Relaxed structures: ScAl2Si

Films of ScAl2Si with (100) faces were cut to different thicknesses. Each has the bulk's composition, and bare surfaces. The in-plane lattice was held at the bulk's, and all atoms relaxed.

ScAl2Si (I-4m2), relaxed in PBEsol:
{"group": "I-4m2", "cell": {"a": 3.873, "c": 8.631}, "sites": [["Al", "2b", 0, 0, 0.5], ["Al", "2d", 0, 0.5, 0.75], ["Sc", "2a", 0, 0, 0], ["Si", "2c", 0, 0.5, 0.25]]}

ScAl2Si (I-4m2), relaxed in r2SCAN+D3(BJ):
{"group": "I-4m2", "cell": {"a": 3.863, "c": 8.609}, "sites": [["Al", "2b", 0, 0, 0.5], ["Al", "2d", 0, 0.5, 0.75], ["Sc", "2a", 0, 0, 0], ["Si", "2c", 0, 0.5, 0.25]]}

The (100) surface of ScAl2Si (I-4m2), 3.9 Å film, relaxed in r2SCAN:
8
Lattice="8.668 0 0 0 3.8875 0 0 0 14.9359" pbc="T T F"
Al 2.171 0 6.312
Sc 4.541 1.944 6.285
Al 8.416 1.944 6.542
Si 6.542 0 6.841
Si 2.208 1.944 8.095
Al 4.082 0 8.394
Al 6.505 1.944 8.624
Sc 0.207 0 8.651

The (100) surface of ScAl2Si (I-4m2), 3.9 Å film, relaxed in PBEsol:
8
Lattice="8.6314 0 0 0 3.8727 0 0 0 14.9359" pbc="T T F"
Al 2.165 0 6.3
Sc 4.521 1.936 6.296
Al 8.386 1.936 6.537
Si 6.506 0 6.844
Si 2.191 1.936 8.091
Al 4.071 0 8.399
Sc 0.205 0 8.64
Al 6.481 1.936 8.636

The (100) surface of ScAl2Si (I-4m2), 3.9 Å film, relaxed in r2SCAN+D3(BJ):
8
Lattice="8.6094 0 0 0 3.8628 0 0 0 14.9359" pbc="T T F"
Al 2.145 0 6.312
Sc 4.506 1.931 6.266
Al 8.372 1.931 6.547
Si 6.5 0 6.837
Si 2.196 1.931 8.099
Al 4.067 0 8.389
Al 6.45 1.931 8.624
Sc 0.202 0 8.67

The (100) surface of ScAl2Si (I-4m2), 5.8 Å film, relaxed in r2SCAN:
12
Lattice="8.668 0 0 0 3.8875 0 0 0 16.8718" pbc="T T F"
Sc 4.52 1.944 6.318
Al 8.224 1.944 6.333
Al 2.252 0 6.587
Si 6.485 0 6.563
Sc 0.048 0 8.436
Al 4.448 0 8.436
Si 2.381 1.944 8.436
Al 6.504 1.944 8.436
Al 2.252 0 10.284
Si 6.485 0 10.309
Al 8.224 1.944 10.538
Sc 4.52 1.944 10.554

The (100) surface of ScAl2Si (I-4m2), 5.8 Å film, relaxed in PBEsol:
12
Lattice="8.6314 0 0 0 3.8727 0 0 0 16.8718" pbc="T T F"
Sc 4.491 1.936 6.33
Al 8.263 1.936 6.356
Al 2.218 0 6.559
Si 6.457 0 6.572
Sc 0.042 0 8.436
Al 4.395 0 8.436
Si 2.329 1.936 8.436
Al 6.479 1.936 8.436
Al 2.218 0 10.313
Si 6.457 0 10.3
Sc 4.491 1.936 10.542
Al 8.263 1.936 10.516

The (100) surface of ScAl2Si (I-4m2), 5.8 Å film, relaxed in r2SCAN+D3(BJ):
12
Lattice="8.6094 0 0 0 3.8628 0 0 0 16.8718" pbc="T T F"
Sc 4.484 1.931 6.306
Al 8.201 1.931 6.34
Al 2.22 0 6.557
Si 6.448 0 6.567
Sc 0.054 0 8.436
Al 4.391 0 8.436
Si 2.347 1.931 8.436
Al 6.463 1.931 8.436
Al 2.22 0 10.315
Si 6.448 0 10.305
Al 8.201 1.931 10.532
Sc 4.484 1.931 10.566

The (100) surface of ScAl2Si (I-4m2), 7.7 Å film, relaxed in r2SCAN:
16
Lattice="8.668 0 0 0 3.8875 0 0 0 18.8077" pbc="T T F"
Al 8.052 1.944 6.288
Sc 4.531 1.944 6.404
Al 2.268 0 6.55
Si 6.448 0 6.558
Sc 0.044 0 8.308
Si 2.323 1.944 8.361
Al 4.454 0 8.464
Al 6.552 1.944 8.575
Al 2.218 0 10.233
Al 0.12 1.944 10.344
Si 6.657 0 10.447
Sc 4.378 1.944 10.5
Si 2.114 1.944 12.249
Al 6.602 1.944 12.258
Sc 0.197 0 12.404
Al 3.718 0 12.52

The (100) surface of ScAl2Si (I-4m2), 7.7 Å film, relaxed in PBEsol:
16
Lattice="8.6314 0 0 0 3.8727 0 0 0 18.8077" pbc="T T F"
Al 8.154 1.936 6.32
Sc 4.496 1.936 6.398
Al 2.216 0 6.511
Si 6.444 0 6.582
Sc 0.039 0 8.35
Si 2.27 1.936 8.341
Al 4.389 0 8.438
Al 6.517 1.936 8.541
Al 2.201 0 10.267
Al 0.074 1.936 10.369
Si 6.586 0 10.467
Sc 4.355 1.936 10.458
Si 2.128 1.936 12.226
Al 6.532 1.936 12.297
Sc 0.181 0 12.41
Al 3.839 0 12.487

The (100) surface of ScAl2Si (I-4m2), 7.7 Å film, relaxed in r2SCAN+D3(BJ):
16
Lattice="8.6094 0 0 0 3.8628 0 0 0 18.8077" pbc="T T F"
Al 8.063 1.931 6.301
Sc 4.491 1.931 6.385
Al 2.224 0 6.529
Si 6.422 0 6.57
Sc 0.044 0 8.334
Al 4.396 0 8.445
Si 2.292 1.931 8.357
Al 6.505 1.931 8.554
Al 2.2 0 10.254
Al 0.092 1.931 10.363
Si 6.597 0 10.451
Sc 4.349 1.931 10.474
Si 2.117 1.931 12.238
Al 6.529 1.931 12.278
Sc 0.186 0 12.423
Al 3.758 0 12.506

The (100) surface of ScAl2Si (I-4m2), 9.7 Å film, relaxed in r2SCAN:
20
Lattice="8.668 0 0 0 3.8875 0 0 0 20.7436" pbc="T T F"
Sc 4.502 1.944 6.341
Al 8.099 1.944 6.294
Al 2.2 0 6.501
Si 6.453 0 6.567
Sc 0.039 0 8.359
Al 4.357 0 8.379
Si 2.291 1.944 8.351
Al 6.523 1.944 8.522
Al 2.272 0 10.372
Si 6.577 0 10.372
Al 0.192 1.944 10.372
Sc 4.377 1.944 10.372
Al 6.523 1.944 12.222
Sc 0.039 0 12.384
Al 4.357 0 12.365
Si 2.291 1.944 12.393
Al 2.2 0 14.243
Si 6.453 0 14.177
Sc 4.502 1.944 14.403
Al 8.099 1.944 14.45

The (100) surface of ScAl2Si (I-4m2), 9.7 Å film, relaxed in PBEsol:
20
Lattice="8.6314 0 0 0 3.8727 0 0 0 20.7436" pbc="T T F"
Al 8.197 1.936 6.329
Sc 4.47 1.936 6.354
Al 2.163 0 6.491
Si 6.447 0 6.591
Sc 0.034 0 8.39
Al 4.326 0 8.38
Si 2.255 1.936 8.352
Al 6.487 1.936 8.5
Al 2.238 0 10.372
Si 6.524 0 10.372
Al 0.132 1.936 10.372
Sc 4.345 1.936 10.372
Al 6.487 1.936 12.243
Sc 0.034 0 12.354
Al 4.326 0 12.364
Si 2.255 1.936 12.392
Si 6.447 0 14.152
Al 2.163 0 14.252
Sc 4.47 1.936 14.39
Al 8.197 1.936 14.414

The (100) surface of ScAl2Si (I-4m2), 9.7 Å film, relaxed in r2SCAN+D3(BJ):
20
Lattice="8.6094 0 0 0 3.8628 0 0 0 20.7436" pbc="T T F"
Sc 4.466 1.931 6.336
Al 8.101 1.931 6.308
Al 2.166 0 6.494
Si 6.424 0 6.579
Sc 0.04 0 8.377
Al 4.315 0 8.379
Si 2.269 1.931 8.357
Al 6.478 1.931 8.511
Al 2.246 0 10.372
Si 6.526 0 10.372
Al 0.152 1.931 10.372
Sc 4.346 1.931 10.372
Al 6.478 1.931 12.232
Sc 0.04 0 12.367
Al 4.315 0 12.365
Si 2.269 1.931 12.387
Al 2.166 0 14.25
Si 6.424 0 14.165
Sc 4.466 1.931 14.408
Al 8.101 1.931 14.436
